Relaxed structures: Pt8Te

One point defect at a time was put into Pt8Te: Pt vacancy (next to 10 Pt and 2 Te); Pt vacancy (next to 11 Pt and 1 Te). The perfect cell has 27 atoms. Its lattice was held, and the atoms relaxed.

A neutral Pt vacancy (next to 10 Pt and 2 Te) in Pt8Te (I4/mmm), 27-atom cell, relaxed in r2SCAN:
{"group": "Fmm2", "cell": {"a": 11.921, "b": 12.031, "c": 12.031}, "sites": [["Pt", "4a", 0, 0, 0.3292], ["Pt", "8c", 0, 0.1623, 0.4998], ["Pt", "8c", 0, 0.1672, 0.8288], ["Pt", "8c", 0, 0.1686, 0.1665], ["Pt", "8d", 0.1641, 0, 0.1685], ["Pt", "8d", 0.1654, 0, 0.8273], ["Pt", "16e", 0.1637, 0.1642, 0.668], ["Pt", "16e", 0.1664, 0.1689, 0.0002], ["Pt", "16e", 0.1666, 0.1673, 0.3323], ["Te", "4a", 0, 0, 0.9781], ["Te", "8d", 0.1601, 0, 0.5201]]}

A neutral Pt vacancy (next to 10 Pt and 2 Te) in Pt8Te (I4/mmm), 27-atom cell, relaxed in PBEsol:
{"group": "Fmm2", "cell": {"a": 11.864, "b": 11.959, "c": 11.959}, "sites": [["Pt", "4a", 0, 0, 0.3312], ["Pt", "8c", 0, 0.166, 0.8288], ["Pt", "8c", 0, 0.166, 0.5], ["Pt", "8c", 0, 0.1682, 0.1669], ["Pt", "8d", 0.1636, 0, 0.8269], ["Pt", "8d", 0.1649, 0, 0.1692], ["Pt", "16e", 0.1639, 0.1644, 0.6675], ["Pt", "16e", 0.1668, 0.1673, 0.3326], ["Pt", "16e", 0.1672, 0.1681, 0.0001], ["Te", "4a", 0, 0, 0.9868], ["Te", "8d", 0.1593, 0, 0.5146]]}

A neutral Pt vacancy (next to 11 Pt and 1 Te) in Pt8Te (I4/mmm), 27-atom cell, relaxed in r2SCAN:
{"group": "Imm2", "cell": {"a": 8.508, "b": 11.921, "c": 8.508}, "sites": [["Pt", "2a", 0, 0, 0.6557], ["Pt", "4c", 0.1653, 0.5, 0.4975], ["Pt", "4c", 0.1704, 0.5, 0.1681], ["Pt", "4c", 0.1751, 0.5, 0.8351], ["Pt", "4d", 0, 0.3324, 0.332], ["Pt", "4d", 0, 0.3332, 0.6618], ["Pt", "8e", 0.1618, 0.1638, 0.4974], ["Pt", "8e", 0.1674, 0.1634, 0.1734], ["Pt", "8e", 0.1684, 0.1657, 0.8312], ["Te", "2a", 0, 0, 0.0465], ["Te", "4d", 0, 0.3329, 0.9829]]}

A neutral Pt vacancy (next to 11 Pt and 1 Te) in Pt8Te (I4/mmm), 27-atom cell, relaxed in PBEsol:
{"group": "Imm2", "cell": {"a": 8.456, "b": 11.864, "c": 8.456}, "sites": [["Pt", "2a", 0, 0, 0.6556], ["Pt", "4c", 0.1649, 0.5, 0.4986], ["Pt", "4c", 0.1703, 0.5, 0.1666], ["Pt", "4c", 0.1746, 0.5, 0.8326], ["Pt", "4d", 0, 0.3326, 0.333], ["Pt", "4d", 0, 0.3328, 0.6637], ["Pt", "8e", 0.162, 0.1641, 0.4968], ["Pt", "8e", 0.1679, 0.1644, 0.1724], ["Pt", "8e", 0.1679, 0.1649, 0.8314], ["Te", "2a", 0, 0, 0.0364], ["Te", "4d", 0, 0.3328, 0.991]]}
